Trigonal V2OF5 from first principles

The starting structure is Materials Project mp-1648259.

Method
VASP relaxed the atoms and the lattice in PBE+U, with PBE PAW potentials (O, F, V_pv), a 520 eV cutoff, Gaussian smearing of 0.05 eV, U = 3.25 eV on V d and 5×5×2 k-points along the computed cell's own vectors. r2SCAN was run once at that geometry, with no U, from the same starting spins. The spins are collinear and spin–orbit coupling is left out, so no moment has an orbital part. An atom's moment is the part within a sphere round it, so the atoms' moments needn't add up to the cell's. In a test, such moments on V to Ni lay typically 0.2 to 0.4 μB from measured ordered moments. In a test, a search of spin orders like the one below ended with antiparallel spins for three in four known antiferromagnets, and with parallel ones for seven in eight ferromagnets.

Computing times, on virtual CPUs of a shared server
Method | k-points | Work | Runs | Total CPU time
PBE+U (VASP) | 5×5×2 | 1 cell of 24 atoms, relaxed | 7 | 27 h
r2SCAN (VASP) | 5×5×2 | 1 cell of 24 atoms, fixed geometry | 1 | 2.7 h
A total includes any relaxation, mostly from another method's geometry, and further runs for band edges, spin states, other properties or references, whose cells and meshes can differ.

The PBE+U formation energy is against the pure elements, each relaxed by the same method but with no U on V. It includes the fitted corrections of Wang et al. (2021) that the Materials Project uses: −0.687 eV for each O, −0.462 eV for each F and −1.700 eV for each V. In a test on known compounds, such values lay typically 0.05 eV per atom from measured enthalpies, and over 0.18 in one case of ten. It doesn't show whether the crystal is stable against other compounds.

Results
Net spin moment of the 24-atom cell: PBE+U gives 9.00 μB, r2SCAN gives 9.00 μB
Formation energy: PBE+U gives −3.057 eV/atom
Volume: PBE+U gives 13.78 Å³ per atom

In PBE+U the state given has parallel spins, and a gap at the computed k-points. Its spins started with sizes of 3 μB on V. The crystal was first relaxed from a start with parallel spins, and two other patterns of signs were then tried at that geometry. The first state is the one given. The nearest other had antiparallel spins that don't cancel, with a net moment of 3.00 μB for this cell, and lay 18 meV per atom of V above it. An order that wasn't tried may lie lower. The relaxation kept the symmetry of the atoms and their starting spins. Any distortions of under 0.02 Å were then averaged out.

Structure
The crystal is trigonal, P32 (No. 145), with a = 5.321 Å, c = 13.487 Å. These and the sites are of the conventional cell, and the computed one has 24 atoms.

Element | Site | Position | Spin moment in PBE+U (μB) | Spin moment in r2SCAN (μB)
O | 3a | 0.0765, 0.4374, 0.0826 | −0.17 | −0.22
F | 3a | 0.4160, 0.0684, 0.7463 | 0.00 | 0.01
F | 3a | 0.2366, 0.0032, 0.0809 | 0.01 | 0.01
F | 3a | 0.1010, 0.0116, 0.5860 | 0.00 | 0.00
F | 3a | 0.4211, 0.6778, 0.2490 | 0.01 | 0.01
F | 3a | 0.5852, 0.2574, 0.2489 | 0.01 | 0.02
V | 3a | 0.3176, 0.3344, 0.1660 | 1.85 | 1.76
V | 3a | 0.6427, 0.0053, 0.3402 | 1.19 | 1.27